Sr3CaCu2Sb2 (P-4m2)

Sr3CaCu2Sb2 was derived from Sr2AuSb (Fm-3m) by replacing Au by Cu, then replacing 25% of the Sr by Ca in an ordered pattern.

How was it computed?
We optimised the atoms and lattice with plane-wave r2SCAN in VASP, keeping the symmetry. For comparison we relaxed it with PBEsol (VASP), the machine-learned potential SevenNet-l3i5+D3(BJ) and LDA (GPAW).

Computing times, on virtual CPUs of a shared Intel Xeon server
Method | k-points | One run
r2SCAN (VASP) | 4×4×3 | not given
PBEsol (VASP) | 4×4×3 | not given
LDA (GPAW) | 4×4×3 | 2.6 min on 2 CPUs
HSE12s (VASP) | 3×3×2 | not given
HSE06 (VASP) | 3×3×2 | not given
SevenNet-l3i5+D3(BJ) | n/a | under 1 s on 1 CPU
One run is the wall time to compute the 8-atom cell from scratch, at fixed geometry with those k-points, plus any analysis of its bands, orbitals and charges, which differs between methods. Semilocal runs correct the energies, forces and stresses of HSE06 (VASP) for a coarse k-mesh, and a single run's time leaves them out.

Spin-orbit coupling is left out of the properties listed below, though the crystal holds Sb.

Where are the atoms?
The crystal is tetragonal (P-4m2). Its primitive cell in fractional coordinates:
a, b, c = 5.488, 5.488, 7.714 Å; α, β, γ = 90°, 90°, 90°
Ca 0.5 0 0.75
Sr 0 0.5 0.25
Sr 0.5 0 0.25
Sr 0 0.5 0.75
Sb 0 0 0.5105
Sb 0.5 0.5 0.9895
Cu 0 0 0.988
Cu 0.5 0.5 0.512

What is known of its stability?
At 0 K, PBEsol finds no imaginary vibration at the zone centre. Its r2SCAN energy of mixing from Sr2CuSb and Ca2CuSb in the Fm-3m structure is +9 meV/atom.

What does the calculation predict?
Property | r2SCAN | PBEsol | SevenNet-l3i5+D3(BJ) | LDA
Band gap (eV) | 0.34 | 0.13 | n/a | 0.14
Formation energy (eV/atom) | −0.622 | −0.526 | −0.521 | −0.550
Volume per atom (Å³) | 29.04 | 27.84 | 27.91 | 26.62
Bulk modulus (GPa) | 39 | 36 | 42 | n/a
Harmonic-mean hole mass (m_e) | 0.09 | n/a | n/a | n/a
Shear modulus (GPa) | 23 | 24 | 13 | n/a
Debye temperature from elasticity (K) | 237 | 237 | 179 | n/a

In r2SCAN the gap is indirect; the valence edge is mainly Sb p and Cu s.